Relaxed structures: Co2PtCu2Al3

In Co2PtCu2Al3, a fraction x of the Pt atoms was replaced by Ir. Every composition used one cell of 16 atoms with 2 of these sites, and the atoms and the lattice relaxed.

Co2IrCu2Al3 (Pmm2), spin-polarized, relaxed in PBEsol (VASP):
{"group": "Pmm2", "cell": {"a": 2.885, "b": 4.044, "c": 8.282}, "sites": [["Al", "1c", 0.5, 0, 0.2344], ["Al", "1d", 0.5, 0.5, 0.0161], ["Al", "1d", 0.5, 0.5, 0.5129], ["Co", "1a", 0, 0, 0.9943], ["Co", "1b", 0, 0.5, 0.2596], ["Cu", "1a", 0, 0, 0.4723], ["Cu", "1b", 0, 0.5, 0.7767], ["Ir", "1c", 0.5, 0, 0.7337]]}
